Relaxed structures: HfCo6Ge6

A uniaxial stress strained HfCo6Ge6 along [1-100]. Positive strain is tensile. Indices refer to the conventional cell of the ordered crystal (P6/mmm). The atoms and the rest of the lattice relaxed, so that the only stress is the imposed one.

HfCo6Ge6 (P6/mmm), -0.8% uniaxial strain along [1-100], relaxed in PBE (GPAW):
{"group": "Cmmm", "cell": {"a": 5.068, "b": 8.691, "c": 7.794}, "sites": [["Co", "4l", 0, 0.5, 0.2495], ["Co", "8m", 0.25, 0.25, 0.2493], ["Ge", "4i", 0, 0.3336, 0], ["Ge", "4j", 0, 0.3333, 0.5], ["Ge", "4k", 0, 0, 0.3399], ["Hf", "2a", 0, 0, 0]]}

HfCo6Ge6 (P6/mmm), -1.6% uniaxial strain along [1-100], relaxed in PBE (GPAW):
{"group": "Cmmm", "cell": {"a": 5.078, "b": 8.62, "c": 7.807}, "sites": [["Co", "4l", 0, 0.5, 0.2497], ["Co", "8m", 0.25, 0.25, 0.2492], ["Ge", "4i", 0, 0.3339, 0], ["Ge", "4j", 0, 0.3331, 0.5], ["Ge", "4k", 0, 0, 0.3399], ["Hf", "2a", 0, 0, 0]]}

HfCo6Ge6 (P6/mmm), -2.4% uniaxial strain along [1-100], relaxed in PBE (GPAW):
{"group": "Cmmm", "cell": {"a": 5.089, "b": 8.55, "c": 7.82}, "sites": [["Co", "4l", 0, 0.5, 0.25], ["Co", "8m", 0.25, 0.25, 0.249], ["Ge", "4i", 0, 0.3343, 0], ["Ge", "4j", 0, 0.333, 0.5], ["Ge", "4k", 0, 0, 0.3399], ["Hf", "2a", 0, 0, 0]]}

HfCo6Ge6 (P6/mmm), -2.4% uniaxial strain along [1-100], other dimensions held, relaxed in PBE (GPAW):
{"group": "Cmmm", "cell": {"a": 5.058, "b": 8.55, "c": 7.782}, "sites": [["Co", "4l", 0, 0.5, 0.2499], ["Co", "8m", 0.25, 0.25, 0.2491], ["Ge", "4i", 0, 0.3341, 0], ["Ge", "4j", 0, 0.333, 0.5], ["Ge", "4k", 0, 0, 0.3401], ["Hf", "2a", 0, 0, 0]]}
